Relaxed structures: Fe2CoPt2Ni

In Fe2CoPt2Ni, every Pt atom was replaced by Mn or Pd. Each began in the structure of Fe2CoPt2Ni, and the atoms and the lattice relaxed within its symmetry.

Fe2CoPt2Ni (P4mm), spin-polarized, relaxed in r2SCAN+rVV10:
{"group": "P4mm", "cell": {"a": 2.668, "c": 10.774}, "sites": [["Co", "1a", 0, 0, 0.6512], ["Fe", "1a", 0, 0, 0.3497], ["Fe", "1a", 0, 0, 0.9983], ["Ni", "1b", 0.5, 0.5, 0.504], ["Pt", "1b", 0.5, 0.5, 0.1744], ["Pt", "1b", 0.5, 0.5, 0.8224]]}

Fe2CoMn2Ni (P4mm), spin-polarized, relaxed in r2SCAN:
{"group": "P4mm", "cell": {"a": 2.658, "c": 10.602}, "sites": [["Co", "1a", 0, 0, 0.6545], ["Fe", "1a", 0, 0, 0.3503], ["Fe", "1a", 0, 0, 0.9954], ["Mn", "1b", 0.5, 0.5, 0.1762], ["Mn", "1b", 0.5, 0.5, 0.8191], ["Ni", "1b", 0.5, 0.5, 0.5045]]}

Fe2CoMn2Ni (P4mm), spin-polarized, relaxed in PBEsol (doubtful):
{"group": "P4mm", "cell": {"a": 2.434, "c": 10.462}, "sites": [["Co", "1a", 0, 0, 0.6716], ["Fe", "1a", 0, 0, 0.0003], ["Fe", "1a", 0, 0, 0.3316], ["Mn", "1b", 0.5, 0.5, 0.1624], ["Mn", "1b", 0.5, 0.5, 0.8328], ["Ni", "1b", 0.5, 0.5, 0.5013]]}

Fe2CoMn2Ni (P4mm), spin-polarized, relaxed in r2SCAN+rVV10:
{"group": "P4mm", "cell": {"a": 2.648, "c": 10.562}, "sites": [["Co", "1a", 0, 0, 0.6546], ["Fe", "1a", 0, 0, 0.35], ["Fe", "1a", 0, 0, 0.9955], ["Mn", "1b", 0.5, 0.5, 0.1759], ["Mn", "1b", 0.5, 0.5, 0.8193], ["Ni", "1b", 0.5, 0.5, 0.5046]]}

Fe2CoMn2Ni (P4mm), spin-polarized, relaxed in HSE06 (doubtful: it relaxed to a cell whose proportions differ from the given one's by over 8%):
{"group": "P4mm", "cell": {"a": 2.806, "c": 10.289}, "sites": [["Co", "1a", 0, 0, 0.6495], ["Fe", "1a", 0, 0, 0.3579], ["Fe", "1a", 0, 0, 0.9924], ["Mn", "1b", 0.5, 0.5, 0.1814], ["Mn", "1b", 0.5, 0.5, 0.8104], ["Ni", "1b", 0.5, 0.5, 0.5085]]}

Fe2CoPd2Ni (P4mm), spin-polarized, relaxed in PBEsol:
{"group": "P4mm", "cell": {"a": 2.603, "c": 10.884}, "sites": [["Co", "1a", 0, 0, 0.652], ["Fe", "1a", 0, 0, 0.3482], ["Fe", "1a", 0, 0, 0.999], ["Ni", "1b", 0.5, 0.5, 0.5035], ["Pd", "1b", 0.5, 0.5, 0.1736], ["Pd", "1b", 0.5, 0.5, 0.8237]]}

Fe2CoPd2Ni (P4mm), spin-polarized, relaxed in r2SCAN+rVV10:
{"group": "P4mm", "cell": {"a": 2.634, "c": 10.882}, "sites": [["Co", "1a", 0, 0, 0.6514], ["Fe", "1a", 0, 0, 0.3493], ["Fe", "1a", 0, 0, 0.9984], ["Ni", "1b", 0.5, 0.5, 0.5039], ["Pd", "1b", 0.5, 0.5, 0.1735], ["Pd", "1b", 0.5, 0.5, 0.8235]]}

Fe2CoPd2Ni (P4mm), spin-polarized, relaxed in HSE06:
{"group": "P4mm", "cell": {"a": 2.727, "c": 10.737}, "sites": [["Co", "1a", 0, 0, 0.6523], ["Fe", "1a", 0, 0, 0.3499], ["Fe", "1a", 0, 0, 0.9982], ["Ni", "1b", 0.5, 0.5, 0.4994], ["Pd", "1b", 0.5, 0.5, 0.1755], ["Pd", "1b", 0.5, 0.5, 0.8247]]}

Fe2CoMn2Ni (P4mm), held on the lattice of Fe2CoPt2Ni, spin-polarized, relaxed in r2SCAN:
{"group": "P4mm", "cell": {"a": 2.678, "c": 10.82}, "sites": [["Co", "1a", 0, 0, 0.6536], ["Fe", "1a", 0, 0, 0.3518], ["Fe", "1a", 0, 0, 0.9945], ["Mn", "1b", 0.5, 0.5, 0.1773], ["Mn", "1b", 0.5, 0.5, 0.8179], ["Ni", "1b", 0.5, 0.5, 0.5049]]}

Fe2CoMn2Ni (P4mm), held on the lattice of Fe2CoPt2Ni, spin-polarized, relaxed in PBEsol (doubtful):
{"group": "P4mm", "cell": {"a": 2.636, "c": 10.785}, "sites": [["Co", "1a", 0, 0, 0.6552], ["Fe", "1a", 0, 0, 0.0106], ["Fe", "1a", 0, 0, 0.3342], ["Mn", "1b", 0.5, 0.5, 0.1682], ["Mn", "1b", 0.5, 0.5, 0.831], ["Ni", "1b", 0.5, 0.5, 0.5009]]}

Fe2CoMn2Ni (P4mm), held on the lattice of Fe2CoPt2Ni, spin-polarized, relaxed in r2SCAN+rVV10:
{"group": "P4mm", "cell": {"a": 2.668, "c": 10.775}, "sites": [["Co", "1a", 0, 0, 0.6538], ["Fe", "1a", 0, 0, 0.3515], ["Fe", "1a", 0, 0, 0.9947], ["Mn", "1b", 0.5, 0.5, 0.1769], ["Mn", "1b", 0.5, 0.5, 0.8181], ["Ni", "1b", 0.5, 0.5, 0.505]]}

Fe2CoMn2Ni (P4mm), held on the lattice of Fe2CoPt2Ni, spin-polarized, relaxed in HSE06:
{"group": "P4mm", "cell": {"a": 2.769, "c": 10.553}, "sites": [["Co", "1a", 0, 0, 0.6517], ["Fe", "1a", 0, 0, 0.3536], ["Fe", "1a", 0, 0, 0.9958], ["Mn", "1b", 0.5, 0.5, 0.1822], ["Mn", "1b", 0.5, 0.5, 0.8166], ["Ni", "1b", 0.5, 0.5, 0.4999]]}
